Relaxed structures: Ba2CaWO6

In Ba2CaWO6, a fraction x of the Ba atoms was replaced by Pb. Every composition used one cell of 10 atoms with 2 of these sites, and the atoms and the lattice relaxed.

Ba2CaWO6 (I4/m), relaxed in vdW-DF2 (SIESTA):
{"group": "I4/m", "cell": {"a": 6.08, "c": 8.66}, "sites": [["Ba", "4d", 0, 0.5, 0.25], ["Ca", "2a", 0, 0, 0], ["O", "4e", 0, 0, 0.2714], ["O", "8h", 0.1994, 0.2567, 0.5], ["W", "2b", 0, 0, 0.5]]}

BaPbCaWO6 (I-4), unstable to distortion according to a learned potential, relaxed in PBEsol (our DFT code):
{"group": "I-4", "cell": {"a": 5.814, "c": 8.412}, "sites": [["Ba", "2c", 0, 0.5, 0.25], ["Ca", "2a", 0, 0, 0], ["O", "4e", 0, 0, 0.2704], ["O", "8g", 0.1742, 0.281, 0.5098], ["Pb", "2d", 0, 0.5, 0.75], ["W", "2b", 0, 0, 0.5]]}

BaPbCaWO6 (I-4), unstable to distortion according to a learned potential, relaxed in PBE (VASP):
{"group": "I-4", "cell": {"a": 5.907, "c": 8.517}, "sites": [["Ba", "2c", 0, 0.5, 0.25], ["Ca", "2a", 0, 0, 0], ["O", "4e", 0, 0, 0.2711], ["O", "8g", 0.1741, 0.2793, 0.5092], ["Pb", "2d", 0, 0.5, 0.75], ["W", "2b", 0, 0, 0.5]]}

BaPbCaWO6 (I-4), unstable to distortion according to a learned potential, relaxed in r2SCAN+rVV10 (our DFT code):
{"group": "I-4", "cell": {"a": 5.826, "c": 8.42}, "sites": [["Ba", "2c", 0, 0.5, 0.25], ["Ca", "2a", 0, 0, 0], ["O", "4e", 0, 0, 0.2709], ["O", "8g", 0.1768, 0.278, 0.5106], ["Pb", "2d", 0, 0.5, 0.75], ["W", "2b", 0, 0, 0.5]]}

BaPbCaWO6 (I-4), unstable to distortion according to a learned potential, relaxed in vdW-DF2 (SIESTA):
{"group": "I-4", "cell": {"a": 6.02, "c": 8.659}, "sites": [["Ba", "2c", 0, 0.5, 0.25], ["Ca", "2a", 0, 0, 0], ["O", "4e", 0, 0, 0.2713], ["O", "8g", 0.1797, 0.2742, 0.5086], ["Pb", "2d", 0, 0.5, 0.75], ["W", "2b", 0, 0, 0.5]]}

Pb2CaWO6 (I4/m), unstable to distortion according to a learned potential, relaxed in PBEsol (our DFT code):
{"group": "I4/m", "cell": {"a": 5.755, "c": 8.38}, "sites": [["Ca", "2a", 0, 0, 0], ["O", "4e", 0, 0, 0.2699], ["O", "8h", 0.1614, 0.2928, 0.5], ["Pb", "4d", 0, 0.5, 0.25], ["W", "2b", 0, 0, 0.5]]}

Pb2CaWO6 (I4/m), unstable to distortion according to a learned potential, relaxed in PBE (VASP):
{"group": "I4/m", "cell": {"a": 5.851, "c": 8.476}, "sites": [["Ca", "2a", 0, 0, 0], ["O", "4e", 0, 0, 0.2705], ["O", "8h", 0.1618, 0.2906, 0.5], ["Pb", "4d", 0, 0.5, 0.25], ["W", "2b", 0, 0, 0.5]]}

Pb2CaWO6 (I4/m), unstable to distortion according to a learned potential, relaxed in r2SCAN+rVV10 (our DFT code):
{"group": "I4/m", "cell": {"a": 5.759, "c": 8.384}, "sites": [["Ca", "2a", 0, 0, 0], ["O", "4e", 0, 0, 0.2703], ["O", "8h", 0.1625, 0.2913, 0.5], ["Pb", "4d", 0, 0.5, 0.25], ["W", "2b", 0, 0, 0.5]]}

Pb2CaWO6 (I4/m), unstable to distortion according to a learned potential, relaxed in vdW-DF2 (SIESTA):
{"group": "I4/m", "cell": {"a": 5.967, "c": 8.627}, "sites": [["Ca", "2a", 0, 0, 0], ["O", "4e", 0, 0, 0.2709], ["O", "8h", 0.1667, 0.286, 0.5], ["Pb", "4d", 0, 0.5, 0.25], ["W", "2b", 0, 0, 0.5]]}
